Relaxed structures: Al2O3

In Al2O3, one O atom in 36 (site 2 of 3) was replaced by H or Ge. All runs used one cell of 60 atoms, in which the atoms and the lattice relaxed.

Al2O3 (C2/m), relaxed in r2SCAN+D3(BJ)-ATM:
{"group": "C2/m", "cell": {"a": 11.777, "b": 2.904, "c": 5.61, "beta": 104.05}, "sites": [["Al", "4i", 0.0906, 0, 0.2958], ["Al", "4i", 0.1581, 0.5, 0.8172], ["O", "4i", 0.0048, 0.5, 0.243], ["O", "4i", 0.1611, 0, 0.6089], ["O", "4i", 0.1733, 0, 0.0666]]}

H substituting for O (site 2 of 3) in Al2O3 (C2/m), 1 in 36, relaxed in r2SCAN:
60
Lattice="4.519 4.364 5.4911 -4.519 4.364 -5.4911 -7.2295 4.364 5.5366" pbc="T T T"
Al -3.728 4.364 -3.757
O -3.517 4.364 -2.012
Al -6.563 7.284 -1.59
O -5.635 5.832 -1.279
Al -3.783 5.831 -0.944
O -1.931 2.902 -0.33
O -1.931 5.826 -0.33
O -7.879 7.326 -0.324
O -3.916 4.364 0.422
O -3.92 7.274 0.393
Al -2.068 1.445 1.028
Al -2.084 4.364 1.042
Al -8 5.818 1.035
Al -2.068 7.283 1.028
Al -7.972 8.728 1.11
O -0.229 1.418 1.345
O -6.159 5.829 1.348
O -0.229 7.31 1.345
O -0.238 4.364 1.356
O -6.141 8.728 1.367
Al 0.686 2.887 1.643
Al -5.233 4.364 1.604
Al 0.686 5.841 1.643
Al -5.204 7.274 1.641
O -2.388 2.9 2.177
O -2.388 5.828 2.177
O -8.269 7.25 2.202
O -2.409 8.728 2.168
O -8.269 10.206 2.202
O -4.77 4.364 3.286
O 1.06 2.904 3.371
O 1.06 5.824 3.371
O -4.799 7.286 3.353
O -4.799 10.17 3.353
Al -2.044 5.808 3.901
Al -7.907 7.27 3.926
Al -2.019 8.728 3.882
Al -7.907 10.186 3.926
O -1.096 4.364 4.201
O -6.958 5.816 4.168
O -1.116 7.26 4.212
O -6.966 8.728 4.191
O -6.958 11.64 4.168
Al -5.125 5.823 4.412
Al -5.125 11.633 4.412
Al 0.752 4.364 4.501
Al 0.736 7.261 4.547
Al -5.133 8.728 4.528
O 2.579 4.364 5.135
O -3.36 5.766 5.167
O -3.308 8.728 5.151
H -5.422 4.364 5.517
O 0.599 5.818 5.884
O -5.289 7.263 5.876
O -5.289 10.193 5.876
Al -3.481 7.274 6.526
O -1.64 7.263 6.839
Al -0.685 5.818 7.133
O -3.791 8.728 7.671
Al -3.388 8.728 9.392

H substituting for O (site 2 of 3) in Al2O3 (C2/m), 1 in 36, relaxed in PBEsol:
60
Lattice="4.5342 4.3975 5.4804 -4.5342 4.3975 -5.4804 -7.2788 4.3975 5.5465" pbc="T T T"
Al -3.905 4.398 -3.764
O -3.481 4.398 -2.073
Al -6.587 7.336 -1.598
O -5.655 5.869 -1.288
Al -3.801 5.872 -0.961
O -1.955 2.932 -0.342
O -1.955 5.863 -0.342
O -7.912 7.379 -0.312
O -3.956 4.398 0.403
O -3.934 7.333 0.369
H -9.934 8.795 0.552
Al -2.104 1.466 1.011
Al -2.112 4.398 1.022
Al -2.104 7.329 1.011
Al -8.029 5.861 1.055
Al -7.929 8.795 1.073
O -0.255 1.465 1.333
O -0.259 4.398 1.333
O -0.255 7.33 1.333
O -6.182 5.874 1.386
O -6.136 8.795 1.362
Al 0.683 2.933 1.627
Al 0.683 5.862 1.627
Al -5.202 7.324 1.635
Al -5.241 4.398 1.671
O -2.435 2.928 2.158
O -2.435 5.867 2.158
O -8.357 7.349 2.175
O -2.409 8.795 2.15
O -8.357 10.241 2.175
O 1.067 2.923 3.352
O -4.894 4.398 3.435
O 1.067 5.872 3.352
O -4.806 7.365 3.356
O -4.806 10.225 3.356
Al -2.053 5.857 3.882
Al -7.973 7.334 3.914
Al -2.055 8.795 3.884
Al -7.973 10.256 3.914
O -1.104 4.398 4.18
O -6.999 5.874 4.207
O -1.12 7.323 4.192
O -7.008 8.795 4.182
O -6.999 11.716 4.207
Al -5.156 5.949 4.435
Al -5.156 11.641 4.435
Al 0.754 4.398 4.477
Al 0.733 7.321 4.519
Al -5.167 8.795 4.526
O 2.59 4.398 5.125
O -3.378 5.814 5.168
O -3.335 8.795 5.171
O 0.6 5.86 5.849
O -5.323 7.317 5.872
O -5.323 10.273 5.872
Al -3.495 7.331 6.536
O -1.647 7.319 6.867
Al -0.668 5.868 7.116
O -3.816 8.795 7.674
Al -3.408 8.795 9.399

H substituting for O (site 2 of 3) in Al2O3 (C2/m), 1 in 36, relaxed in r2SCAN+D3(BJ)-ATM:
60
Lattice="4.5056 4.3558 5.4821 -4.5056 4.3558 -5.4821 -7.2067 4.3558 5.5264" pbc="T T T"
Al -3.708 4.356 -3.755
O -3.497 4.356 -2.012
Al -6.545 7.27 -1.588
O -5.616 5.821 -1.278
Al -3.77 5.82 -0.943
O -1.924 2.896 -0.326
O -1.924 5.815 -0.326
O -7.855 7.313 -0.321
O -3.905 4.356 0.418
O -3.909 7.261 0.39
Al -2.061 1.442 1.027
Al -2.079 4.356 1.041
Al -7.977 5.807 1.031
Al -2.061 7.269 1.027
Al -7.954 8.712 1.109
O -0.226 1.414 1.343
O -6.141 5.818 1.347
O -0.226 7.297 1.343
O -0.238 4.356 1.356
O -6.126 8.712 1.366
Al 0.686 2.882 1.642
Al -5.215 4.356 1.602
Al 0.686 5.83 1.642
Al -5.187 7.261 1.639
O -2.385 2.894 2.173
O -2.385 5.817 2.173
O -8.251 7.234 2.199
O -2.407 8.712 2.164
O -8.251 10.189 2.199
O -4.748 4.356 3.281
O -4.777 7.272 3.347
O -4.777 10.151 3.347
O 1.064 2.898 3.366
O 1.064 5.813 3.366
Al -2.039 5.797 3.894
Al -7.885 7.256 3.918
Al -2.014 8.712 3.874
Al -7.885 10.167 3.918
O -1.092 4.356 4.193
O -6.936 5.804 4.158
O -1.111 7.246 4.204
O -6.944 8.712 4.181
O -6.936 11.619 4.158
Al -5.108 5.812 4.405
Al -5.108 11.611 4.405
Al 0.751 4.356 4.495
Al 0.736 7.248 4.539
Al -5.116 8.712 4.519
O 2.573 4.356 5.129
O -3.296 8.712 5.144
O -3.35 5.754 5.161
H -5.412 4.356 5.505
O 0.597 5.807 5.872
O -5.274 7.249 5.862
O -5.274 10.174 5.862
Al -3.471 7.26 6.514
O -1.635 7.249 6.829
Al -0.681 5.807 7.121
O -3.786 8.712 7.656
Al -3.38 8.712 9.373

Ge substituting for O (site 2 of 3) in Al2O3 (C2/m), 1 in 36, spin-polarized, relaxed in r2SCAN:
60
Lattice="4.6222 4.3968 5.4619 -4.6222 4.3968 -5.4619 -7.4557 4.3968 5.5582" pbc="T T T"
Al -4.751 4.397 -3.498
O -3.811 4.397 -2.013
Al -6.687 7.336 -1.615
O -5.777 5.874 -1.271
Al -3.905 5.863 -0.96
O -2.033 2.961 -0.408
O -2.033 5.833 -0.408
O -7.965 7.283 -0.352
O -4.025 4.397 0.427
O -4.019 7.336 0.398
Ge -10.322 8.794 0.818
Al -2.23 1.551 0.967
Al -2.162 4.397 1.02
Al -2.23 7.242 0.967
Al -7.984 8.794 1.049
Al -8.162 5.855 1.081
O -0.278 4.397 1.324
O -6.205 8.794 1.33
O -0.49 1.64 1.373
O -6.272 5.854 1.362
O -0.49 7.153 1.373
Al 0.686 2.916 1.581
Al -5.331 4.397 1.636
Al 0.686 5.877 1.581
Al -5.335 7.308 1.645
O -2.567 2.962 2.159
O -2.567 5.832 2.159
O -8.345 7.316 2.208
O -2.237 8.794 2.179
O -8.345 10.271 2.208
O 1.047 2.911 3.323
O -4.924 4.397 3.334
O 1.047 5.883 3.323
O -4.938 7.371 3.361
O -4.938 10.216 3.361
Al -2.065 5.854 3.847
Al -8.105 7.331 3.95
Al -8.105 10.256 3.95
Al -2.103 8.794 3.982
O -1.107 4.397 4.135
O -7.138 5.89 4.211
O -1.154 7.316 4.191
O -7.157 8.794 4.239
O -7.138 11.698 4.211
Al 0.773 4.397 4.413
Al -5.201 5.902 4.424
Al -5.201 11.685 4.424
Al 0.718 7.327 4.502
Al -5.296 8.794 4.574
O 2.623 4.397 5.074
O -3.343 5.908 5.109
O -3.409 8.794 5.175
O 0.603 5.854 5.86
O -5.412 7.381 5.921
O -5.412 10.206 5.921
Al -3.54 7.336 6.543
O -1.649 7.336 6.824
Al -0.713 5.883 7.107
O -3.813 8.794 7.7
Al -3.436 8.794 9.436

Ge substituting for O (site 2 of 3) in Al2O3 (C2/m), 1 in 36, spin-polarized, relaxed in PBEsol:
60
Lattice="4.6288 4.4084 5.4706 -4.6288 4.4084 -5.4706 -7.4681 4.4084 5.5686" pbc="T T T"
Al -4.782 4.408 -3.49
O -3.799 4.408 -2.021
Al -6.699 7.355 -1.624
O -5.783 5.886 -1.279
Al -3.91 5.878 -0.963
O -2.036 2.97 -0.406
O -2.036 5.847 -0.406
O -7.975 7.301 -0.347
O -4.03 4.408 0.419
O -4.03 7.358 0.391
Ge -10.352 8.817 0.833
Al -2.238 1.555 0.963
Al -2.163 4.408 1.019
Al -2.238 7.261 0.963
Al -7.998 8.817 1.042
Al -8.174 5.869 1.087
O -0.276 4.408 1.326
O -6.214 8.817 1.331
O -0.497 1.648 1.377
O -6.282 5.868 1.365
O -0.497 7.168 1.377
Al 0.693 2.92 1.583
Al -5.332 4.408 1.643
Al 0.693 5.897 1.583
Al -5.343 7.326 1.65
O -2.588 2.97 2.157
O -2.588 5.847 2.157
O -8.365 7.338 2.21
O -2.244 8.817 2.181
O -8.365 10.296 2.21
O 1.056 2.918 3.331
O -4.922 4.408 3.348
O 1.056 5.899 3.331
O -4.935 7.393 3.37
O -4.935 10.24 3.37
Al -2.071 5.871 3.847
Al -8.12 7.351 3.957
Al -2.114 8.817 3.992
Al -8.12 10.283 3.957
O -1.111 4.408 4.136
O -7.143 5.908 4.223
O -1.155 7.339 4.191
O -7.166 8.817 4.248
O -7.143 11.725 4.223
Al 0.771 4.408 4.419
Al -5.207 5.918 4.438
Al -5.207 11.715 4.438
Al 0.719 7.347 4.507
Al -5.304 8.817 4.582
O 2.626 4.408 5.09
O -3.346 5.924 5.124
O -3.417 8.817 5.194
O 0.599 5.867 5.862
O -5.417 7.399 5.928
O -5.417 10.235 5.928
Al -3.545 7.356 6.558
O -1.653 7.357 6.835
Al -0.714 5.899 7.121
O -3.823 8.817 7.719
Al -3.436 8.817 9.462

Ge substituting for O (site 2 of 3) in Al2O3 (C2/m), 1 in 36, spin-polarized, relaxed in r2SCAN+D3(BJ)-ATM:
60
Lattice="4.6109 4.3876 5.4514 -4.6109 4.3876 -5.4514 -7.4367 4.3876 5.5469" pbc="T T T"
Al -4.743 4.388 -3.489
O -3.794 4.388 -2.011
Al -6.672 7.321 -1.613
O -5.761 5.861 -1.271
Al -3.893 5.851 -0.96
O -2.027 2.955 -0.406
O -2.027 5.82 -0.406
O -7.944 7.268 -0.35
O -4.016 4.388 0.423
O -4.011 7.322 0.394
Ge -10.3 8.775 0.816
Al -2.227 1.548 0.965
Al -2.157 4.388 1.017
Al -2.227 7.228 0.965
Al -7.966 8.775 1.045
Al -8.143 5.842 1.08
O -0.277 4.388 1.322
O -6.191 8.775 1.327
O -0.491 1.639 1.373
O -6.257 5.842 1.36
O -0.491 7.137 1.373
Al 0.687 2.91 1.578
Al -5.316 4.388 1.634
Al 0.687 5.865 1.578
Al -5.321 7.292 1.642
O -2.568 2.956 2.155
O -2.568 5.819 2.155
O -8.328 7.301 2.204
O -2.237 8.775 2.175
O -8.328 10.25 2.204
O 1.052 2.905 3.316
O -4.907 4.388 3.329
O 1.052 5.87 3.316
O -4.919 7.356 3.353
O -4.919 10.194 3.353
Al -2.061 5.842 3.838
Al -8.086 7.316 3.942
Al -8.086 10.234 3.942
Al -2.1 8.775 3.974
O -1.103 4.388 4.124
O -7.117 5.878 4.201
O -1.15 7.302 4.181
O -7.137 8.775 4.23
O -7.117 11.672 4.201
Al 0.772 4.388 4.405
Al -5.186 5.89 4.416
Al -5.186 11.66 4.416
Al 0.718 7.312 4.492
Al -5.281 8.775 4.563
O 2.618 4.388 5.067
O -3.333 5.895 5.101
O -3.4 8.775 5.168
O 0.6 5.841 5.845
O -5.398 7.365 5.907
O -5.398 10.185 5.907
Al -3.532 7.32 6.531
O -1.646 7.321 6.811
Al -0.71 5.87 7.093
O -3.809 8.775 7.687
Al -3.426 8.775 9.419
